Relaxed structures: HfNbSi2C4

A uniaxial stress strained HfNbSi2C4 along [0001]. Positive strain is tensile. The atoms and the rest of the lattice relaxed, so that the only stress is the imposed one.

HfNbSi2C4 (P3m1), relaxed in PBEsol (GPAW):
{"group": "P3m1", "cell": {"a": 3.266, "c": 21.786}, "sites": [["C", "1a", 0, 0, 0.2467], ["C", "1a", 0, 0, 0.492], ["C", "1a", 0, 0, 0.7392], ["C", "1a", 0, 0, 0.9931], ["C", "1b", "1/3", "2/3", 0.3807], ["C", "1b", "1/3", "2/3", 0.8827], ["C", "1c", "2/3", "1/3", 0.1356], ["C", "1c", "2/3", "1/3", 0.6285], ["Hf", "1a", 0, 0, 0.0959], ["Hf", "1a", 0, 0, 0.8436], ["Nb", "1a", 0, 0, 0.345], ["Nb", "1a", 0, 0, 0.5923], ["Si", "1b", "1/3", "2/3", 0.4703], ["Si", "1b", "1/3", "2/3", 0.9683], ["Si", "1c", "2/3", "1/3", 0.2217], ["Si", "1c", "2/3", "1/3", 0.7164]]}

HfNbSi2C4 (P3m1), -1.5% uniaxial strain along [0001], relaxed in PBEsol (GPAW):
{"group": "P3m1", "cell": {"a": 3.282, "c": 21.453}, "sites": [["C", "1a", 0, 0, 0.2465], ["C", "1a", 0, 0, 0.4917], ["C", "1a", 0, 0, 0.7386], ["C", "1a", 0, 0, 0.9928], ["C", "1b", "1/3", "2/3", 0.3805], ["C", "1b", "1/3", "2/3", 0.8821], ["C", "1c", "2/3", "1/3", 0.1352], ["C", "1c", "2/3", "1/3", 0.628], ["Hf", "1a", 0, 0, 0.0963], ["Hf", "1a", 0, 0, 0.8439], ["Nb", "1a", 0, 0, 0.3458], ["Nb", "1a", 0, 0, 0.5929], ["Si", "1b", "1/3", "2/3", 0.4707], ["Si", "1b", "1/3", "2/3", 0.9684], ["Si", "1c", "2/3", "1/3", 0.222], ["Si", "1c", "2/3", "1/3", 0.7165]]}

HfNbSi2C4 (P3m1), -0.75% uniaxial strain along [0001], relaxed in PBEsol (GPAW):
{"group": "P3m1", "cell": {"a": 3.274, "c": 21.616}, "sites": [["C", "1a", 0, 0, 0.2466], ["C", "1a", 0, 0, 0.4919], ["C", "1a", 0, 0, 0.7389], ["C", "1a", 0, 0, 0.9929], ["C", "1b", "1/3", "2/3", 0.3806], ["C", "1b", "1/3", "2/3", 0.8824], ["C", "1c", "2/3", "1/3", 0.1354], ["C", "1c", "2/3", "1/3", 0.6283], ["Hf", "1a", 0, 0, 0.0961], ["Hf", "1a", 0, 0, 0.8437], ["Nb", "1a", 0, 0, 0.3454], ["Nb", "1a", 0, 0, 0.5926], ["Si", "1b", "1/3", "2/3", 0.4705], ["Si", "1b", "1/3", "2/3", 0.9684], ["Si", "1c", "2/3", "1/3", 0.2218], ["Si", "1c", "2/3", "1/3", 0.7165]]}

HfNbSi2C4 (P3m1), +0.75% uniaxial strain along [0001], relaxed in PBEsol (GPAW):
{"group": "P3m1", "cell": {"a": 3.26, "c": 21.943}, "sites": [["C", "1a", 0, 0, 0.2467], ["C", "1a", 0, 0, 0.4922], ["C", "1a", 0, 0, 0.7394], ["C", "1a", 0, 0, 0.9933], ["C", "1b", "1/3", "2/3", 0.3808], ["C", "1b", "1/3", "2/3", 0.883], ["C", "1c", "2/3", "1/3", 0.1358], ["C", "1c", "2/3", "1/3", 0.6287], ["Hf", "1a", 0, 0, 0.0957], ["Hf", "1a", 0, 0, 0.8435], ["Nb", "1a", 0, 0, 0.3447], ["Nb", "1a", 0, 0, 0.5921], ["Si", "1b", "1/3", "2/3", 0.4701], ["Si", "1b", "1/3", "2/3", 0.9683], ["Si", "1c", "2/3", "1/3", 0.2215], ["Si", "1c", "2/3", "1/3", 0.7164]]}

HfNbSi2C4 (P3m1), +1.5% uniaxial strain along [0001], relaxed in PBEsol (GPAW):
{"group": "P3m1", "cell": {"a": 3.254, "c": 22.106}, "sites": [["C", "1a", 0, 0, 0.2468], ["C", "1a", 0, 0, 0.4924], ["C", "1a", 0, 0, 0.7395], ["C", "1a", 0, 0, 0.9934], ["C", "1b", "1/3", "2/3", 0.3809], ["C", "1b", "1/3", "2/3", 0.8833], ["C", "1c", "2/3", "1/3", 0.1359], ["C", "1c", "2/3", "1/3", 0.6289], ["Hf", "1a", 0, 0, 0.0955], ["Hf", "1a", 0, 0, 0.8433], ["Nb", "1a", 0, 0, 0.3443], ["Nb", "1a", 0, 0, 0.5918], ["Si", "1b", "1/3", "2/3", 0.47], ["Si", "1b", "1/3", "2/3", 0.9683], ["Si", "1c", "2/3", "1/3", 0.2213], ["Si", "1c", "2/3", "1/3", 0.7164]]}

HfNbSi2C4 (P3m1), +1.5% uniaxial strain along [0001], other dimensions held, relaxed in PBEsol (GPAW):
{"group": "P3m1", "cell": {"a": 3.267, "c": 22.106}, "sites": [["C", "1a", 0, 0, 0.2468], ["C", "1a", 0, 0, 0.4925], ["C", "1a", 0, 0, 0.7395], ["C", "1a", 0, 0, 0.9934], ["C", "1b", "1/3", "2/3", 0.3807], ["C", "1b", "1/3", "2/3", 0.8831], ["C", "1c", "2/3", "1/3", 0.1358], ["C", "1c", "2/3", "1/3", 0.6287], ["Hf", "1a", 0, 0, 0.0957], ["Hf", "1a", 0, 0, 0.8435], ["Nb", "1a", 0, 0, 0.3445], ["Nb", "1a", 0, 0, 0.592], ["Si", "1b", "1/3", "2/3", 0.47], ["Si", "1b", "1/3", "2/3", 0.9682], ["Si", "1c", "2/3", "1/3", 0.2213], ["Si", "1c", "2/3", "1/3", 0.7163]]}
